Computed properties of In3GaTe4 (Pm)

This crystal was derived from In3GaSe4 (Pm; itself made from InSe by substitution) by replacing Se by Te.

How was it computed?
The geometry is from r2SCAN+D3(BJ) (VASP, 450 eV cutoff) under symmetry constraints. Single-point runs followed with the hybrid HSE06@PBE (GPAW). Values from PBE+D3(BJ) (VASP) follow a separate relaxation.

Computing times, on virtual CPUs of a shared server
Method | k-points | One run
r2SCAN+D3(BJ) (VASP) | 4×6×3 | not given
r2SCAN+D3(BJ) (GPAW) | 4×6×3 | 15 min on 8 CPUs
PBE+D3(BJ) (VASP) | 4×6×3 | not given
SCAN (GPAW) | 4×6×3 | 4.1 min on 6 CPUs
HSE06@PBE (GPAW) | 2×4×2 | 3.5 min on 2 CPUs
One run is the wall time to compute the 8-atom cell from scratch, at fixed geometry with those k-points, plus any analysis of its bands, orbitals and charges, which differs between methods.

Spin-orbit coupling is left out of the properties listed below, though the crystal holds Te.

Where are the atoms?
Monoclinic, Pm (No. 6), with a = 7.375 Å, b = 4.253 Å, c = 9.123 Å, β = 105.6°
Ga 1b (0.603, 1/2, 0.327)
Te 1a (0.616, 0, 0.865), 1a (0.809, 0, 0.464), 1b (0.123, 1/2, 0.851), 1b (0.340, 1/2, 0.479)
In 1a (0.112, 0, 0.323), 1a (0.006, 0, 0.009), 1b (0.506, 1/2, 0.028)

What is known of its stability?
At 0 K, PBE+D3(BJ) finds no imaginary vibration at the zone centre.

What does the calculation predict?
Band gap (eV): r2SCAN+D3(BJ) gives 0.60, HSE06@PBE gives 0.78, PBE+D3(BJ) gives 0.09
Formation energy (eV/atom): r2SCAN+D3(BJ) gives −0.429, PBE+D3(BJ) gives −0.267
Volume per atom (Å³): r2SCAN+D3(BJ) gives 34.45, PBE+D3(BJ) gives 33.74
Bulk modulus (GPa): PBE+D3(BJ) gives 25
Harmonic-mean electron mass (m_e): r2SCAN+D3(BJ) gives 0.121

In r2SCAN+D3(BJ) the gap is direct; the valence edge is mainly Te p. Local-orbital PBE+D3(BJ) in the program CP2K has no result, as its relaxation didn't settle in 14 steps.